Relaxed structures: MgMoIr2

In MgMoIr2, every Ir atom was replaced by Cu, Rh or Au. Each began in the structure of MgMoIr2, and the atoms and the lattice relaxed within its symmetry.

MgMoIr2 (P4/mmm), relaxed in BLYP (Quantum ESPRESSO):
{"group": "P4/mmm", "cell": {"a": 2.92, "c": 7.399}, "sites": [["Ir", "2h", 0.5, 0.5, 0.2561], ["Mg", "1a", 0, 0, 0], ["Mo", "1b", 0, 0, 0.5]]}

MgMoIr2 (P4/mmm), relaxed in LDA (SIESTA):
{"group": "P4/mmm", "cell": {"a": 2.835, "c": 7.198}, "sites": [["Ir", "2h", 0.5, 0.5, 0.256], ["Mg", "1a", 0, 0, 0], ["Mo", "1b", 0, 0, 0.5]]}

MgMoCu2 (P4/mmm), relaxed in BLYP (Quantum ESPRESSO):
{"group": "P4/mmm", "cell": {"a": 2.8, "c": 7.605}, "sites": [["Cu", "2h", 0.5, 0.5, 0.2503], ["Mg", "1a", 0, 0, 0], ["Mo", "1b", 0, 0, 0.5]]}

MgMoRh2 (P4/mmm), relaxed in BLYP (Quantum ESPRESSO):
{"group": "P4/mmm", "cell": {"a": 2.922, "c": 7.303}, "sites": [["Mg", "1a", 0, 0, 0], ["Mo", "1b", 0, 0, 0.5], ["Rh", "2h", 0.5, 0.5, 0.2538]]}

MgMoAu2 (P4/mmm), unstable to distortion according to a learned potential, relaxed in BLYP (Quantum ESPRESSO):
{"group": "P4/mmm", "cell": {"a": 2.993, "c": 7.968}, "sites": [["Au", "2h", 0.5, 0.5, 0.2466], ["Mg", "1a", 0, 0, 0], ["Mo", "1b", 0, 0, 0.5]]}

MgMoAu2 (P4/mmm), unstable to distortion according to a learned potential, relaxed in LDA (SIESTA):
{"group": "P4/mmm", "cell": {"a": 2.826, "c": 8.026}, "sites": [["Au", "2h", 0.5, 0.5, 0.2507], ["Mg", "1a", 0, 0, 0], ["Mo", "1b", 0, 0, 0.5]]}

MgMoAu2 (P4/mmm), held on the lattice of MgMoIr2, relaxed in PBEsol (our DFT code):
{"group": "P4/mmm", "cell": {"a": 2.839, "c": 7.319}, "sites": [["Au", "2h", 0.5, 0.5, 0.243], ["Mg", "1a", 0, 0, 0], ["Mo", "1b", 0, 0, 0.5]]}

MgMoAu2 (P4/mmm), held on the lattice of MgMoIr2, relaxed in BLYP (Quantum ESPRESSO):
{"group": "P4/mmm", "cell": {"a": 2.92, "c": 7.4}, "sites": [["Au", "2h", 0.5, 0.5, 0.2389], ["Mg", "1a", 0, 0, 0], ["Mo", "1b", 0, 0, 0.5]]}

MgMoAu2 (P4/mmm), held on the lattice of MgMoIr2, relaxed in LDA (SIESTA):
{"group": "P4/mmm", "cell": {"a": 2.835, "c": 7.197}, "sites": [["Au", "2h", 0.5, 0.5, 0.2418], ["Mg", "1a", 0, 0, 0], ["Mo", "1b", 0, 0, 0.5]]}
